Relaxed structures: Zn2SnAs3

In Zn2SnAs3, every Sn atom was replaced by Si, Ge or Pb. Each began in the structure of Zn2SnAs3, and the atoms and the lattice relaxed within its symmetry.

Zn2SiAs3 (started in Cm), relaxed in PBEsol (VASP) (doubtful: it relaxed to a cell whose proportions differ from the given one's by over 8%):
{"group": "Imm2", "cell": {"a": 3.573, "b": 12.026, "c": 5.954}, "sites": [["As", "2b", 0, 0.5, 0.254], ["As", "4d", 0, 0.1636, 0.2279], ["Si", "2a", 0, 0, 0.0117], ["Zn", "4d", 0, 0.3356, 0.0135]]}

Zn2GeAs3 (started in Cm), relaxed in PBEsol (VASP) (doubtful: it relaxed to a cell whose proportions differ from the given one's by over 8%):
{"group": "Imm2", "cell": {"a": 3.765, "b": 12.035, "c": 5.856}, "sites": [["As", "2a", 0, 0, 0.7543], ["As", "4d", 0, 0.3318, 0.7599], ["Ge", "2b", 0, 0.5, 0.9889], ["Zn", "4d", 0, 0.1659, 0.994]]}

Zn2PbAs3 (started in Cm), relaxed in PBEsol (VASP) (doubtful: it relaxed to a cell whose proportions differ from the given one's by over 8%):
{"group": "Imm2", "cell": {"a": 4.146, "b": 12.385, "c": 5.75}, "sites": [["As", "2a", 0, 0, 0.7915], ["As", "4d", 0, 0.3182, 0.728], ["Pb", "2b", 0, 0.5, 0.988], ["Zn", "4d", 0, 0.1703, 0.0077]]}

Zn2GeAs3 (Cm), held on the lattice of Zn2SnAs3, relaxed in r2SCAN (VASP):
{"group": "Cm", "cell": {"a": 7.06, "b": 12.307, "c": 4.088, "beta": 125.38}, "sites": [["As", "2a", 0.4991, 0.5, 0.75], ["As", "4b", 0.0011, 0.3326, 0.7524], ["Ge", "2a", 0.2376, 0.5, 0.9886], ["Zn", "4b", 0.2524, 0.1677, 0.0038]]}

Zn2GeAs3 (Cm), held on the lattice of Zn2SnAs3, relaxed in PBEsol (VASP) (doubtful: it relaxed to a cell whose proportions differ from the given one's by over 8%):
{"group": "Cm", "cell": {"a": 7.028, "b": 12.261, "c": 4.082, "beta": 125.48}, "sites": [["As", "2a", 0.0013, 0, 0.7523], ["As", "4b", 0.4994, 0.1683, 0.7506], ["Ge", "2a", 0.2378, 0.5, 0.9888], ["Zn", "4b", 0.2529, 0.1676, 0.0044]]}
